Relaxed structures: CsCaBr3

In CsCaBr3, every Ca atom was replaced by Sr, Sn or Pb. Each began in the structure of CsCaBr3, and the atoms and the lattice relaxed within its symmetry.

CsSrBr3 (Pm-3m), unstable to distortion according to a learned potential, relaxed in PBEsol (VASP):
{"group": "Pm-3m", "cell": {"a": 5.903}, "sites": [["Br", "3c", 0, 0.5, 0.5], ["Cs", "1a", 0, 0, 0], ["Sr", "1b", 0.5, 0.5, 0.5]]}

CsSrBr3 (Pm-3m), held on the lattice of CsCaBr3, relaxed in PBEsol (VASP):
{"group": "Pm-3m", "cell": {"a": 5.645}, "sites": [["Br", "3c", 0, 0.5, 0.5], ["Cs", "1a", 0, 0, 0], ["Sr", "1b", 0.5, 0.5, 0.5]]}
